Relaxed structures: PrB6

In PrB6, every Pr atom was replaced by La or Ce. Each began in the structure of PrB6, and the atoms and the lattice relaxed within its symmetry.

PrB6 (Pm-3m), spin-polarized, not the ground state, relaxed in PBEsol (VASP):
{"group": "Pm-3m", "cell": {"a": 4.1}, "sites": [["B", "6f", 0.1991, 0.5, 0.5], ["Pr", "1a", 0, 0, 0]]}

PrB6 (Pm-3m), spin-polarized, not the ground state, relaxed in r2SCAN (VASP):
{"group": "Pm-3m", "cell": {"a": 4.141}, "sites": [["B", "6f", 0.2004, 0.5, 0.5], ["Pr", "1a", 0, 0, 0]]}

CeB6 (Pm-3m), spin-polarized, relaxed in PBEsol (VASP):
{"group": "Pm-3m", "cell": {"a": 4.09}, "sites": [["B", "6f", 0.1983, 0.5, 0.5], ["Ce", "1a", 0, 0, 0]]}

CeB6 (Pm-3m), spin-polarized, relaxed in r2SCAN (VASP):
{"group": "Pm-3m", "cell": {"a": 4.118}, "sites": [["B", "6f", 0.199, 0.5, 0.5], ["Ce", "1a", 0, 0, 0]]}
